Relaxed structures: Ca2ZrSnN4

In Ca2ZrSnN4 at 4 GPa, every Sn atom was replaced by Ti or Ge. Each began in the structure of Ca2ZrSnN4, and the atoms and the lattice relaxed at 4 GPa within its symmetry.

Ca2ZrSnN4 (P2/m), at 4 GPa, relaxed in LDA (Quantum ESPRESSO):
{"group": "P2/m", "cell": {"a": 5.635, "b": 3.235, "c": 5.801, "beta": 109.89}, "sites": [["Ca", "1a", 0, 0, 0], ["Ca", "1e", 0.5, 0.5, 0], ["N", "2m", 0.2316, 0, 0.7241], ["N", "2n", 0.2608, 0.5, 0.281], ["Sn", "1g", 0.5, 0, 0.5], ["Zr", "1f", 0, 0.5, 0.5]]}

Ca2ZrTiN4 (P2/m), at 4 GPa, relaxed in HSE06 (our DFT code):
{"group": "P2/m", "cell": {"a": 5.514, "b": 3.194, "c": 5.78, "beta": 108.52}, "sites": [["Ca", "1a", 0, 0, 0], ["Ca", "1e", 0.5, 0.5, 0], ["N", "2m", 0.2471, 0, 0.7115], ["N", "2n", 0.2726, 0.5, 0.2915], ["Ti", "1g", 0.5, 0, 0.5], ["Zr", "1f", 0, 0.5, 0.5]]}

Ca2ZrTiN4 (P2/m), at 4 GPa, relaxed in PBEsol (VASP):
{"group": "P2/m", "cell": {"a": 5.498, "b": 3.186, "c": 5.756, "beta": 108.54}, "sites": [["Ca", "1a", 0, 0, 0], ["Ca", "1e", 0.5, 0.5, 0], ["N", "2m", 0.2474, 0, 0.7133], ["N", "2n", 0.272, 0.5, 0.2901], ["Ti", "1g", 0.5, 0, 0.5], ["Zr", "1f", 0, 0.5, 0.5]]}

Ca2ZrTiN4 (P2/m), at 4 GPa, relaxed in r2SCAN (our DFT code):
{"group": "P2/m", "cell": {"a": 5.533, "b": 3.205, "c": 5.789, "beta": 108.56}, "sites": [["Ca", "1a", 0, 0, 0], ["Ca", "1e", 0.5, 0.5, 0], ["N", "2m", 0.247, 0, 0.7128], ["N", "2n", 0.2719, 0.5, 0.2904], ["Ti", "1g", 0.5, 0, 0.5], ["Zr", "1f", 0, 0.5, 0.5]]}

Ca2ZrTiN4 (P2/m), at 4 GPa, relaxed in LDA (Quantum ESPRESSO):
{"group": "P2/m", "cell": {"a": 5.448, "b": 3.159, "c": 5.702, "beta": 108.54}, "sites": [["Ca", "1a", 0, 0, 0], ["Ca", "1e", 0.5, 0.5, 0], ["N", "2m", 0.2482, 0, 0.7142], ["N", "2n", 0.272, 0.5, 0.2893], ["Ti", "1g", 0.5, 0, 0.5], ["Zr", "1f", 0, 0.5, 0.5]]}

Ca2ZrGeN4 (P2/m), at 4 GPa, relaxed in HSE06 (our DFT code):
{"group": "P2/m", "cell": {"a": 5.59, "b": 3.153, "c": 5.835, "beta": 109.95}, "sites": [["Ca", "1a", 0, 0, 0], ["Ca", "1e", 0.5, 0.5, 0], ["Ge", "1g", 0.5, 0, 0.5], ["N", "2m", 0.2346, 0, 0.7221], ["N", "2n", 0.2826, 0.5, 0.2993], ["Zr", "1f", 0, 0.5, 0.5]]}

Ca2ZrGeN4 (P2/m), at 4 GPa, relaxed in PBEsol (VASP):
{"group": "P2/m", "cell": {"a": 5.595, "b": 3.153, "c": 5.82, "beta": 110.1}, "sites": [["Ca", "1a", 0, 0, 0], ["Ca", "1e", 0.5, 0.5, 0], ["Ge", "1g", 0.5, 0, 0.5], ["N", "2m", 0.2338, 0, 0.7245], ["N", "2n", 0.2807, 0.5, 0.2975], ["Zr", "1f", 0, 0.5, 0.5]]}

Ca2ZrGeN4 (P2/m), at 4 GPa, relaxed in r2SCAN (our DFT code):
{"group": "P2/m", "cell": {"a": 5.614, "b": 3.165, "c": 5.846, "beta": 110.05}, "sites": [["Ca", "1a", 0, 0, 0], ["Ca", "1e", 0.5, 0.5, 0], ["Ge", "1g", 0.5, 0, 0.5], ["N", "2m", 0.2341, 0, 0.7238], ["N", "2n", 0.2815, 0.5, 0.2981], ["Zr", "1f", 0, 0.5, 0.5]]}

Ca2ZrGeN4 (P2/m), at 4 GPa, relaxed in LDA (Quantum ESPRESSO):
{"group": "P2/m", "cell": {"a": 5.541, "b": 3.13, "c": 5.761, "beta": 110.05}, "sites": [["Ca", "1a", 0, 0, 0], ["Ca", "1e", 0.5, 0.5, 0], ["Ge", "1g", 0.5, 0, 0.5], ["N", "2m", 0.2349, 0, 0.725], ["N", "2n", 0.2805, 0.5, 0.2966], ["Zr", "1f", 0, 0.5, 0.5]]}
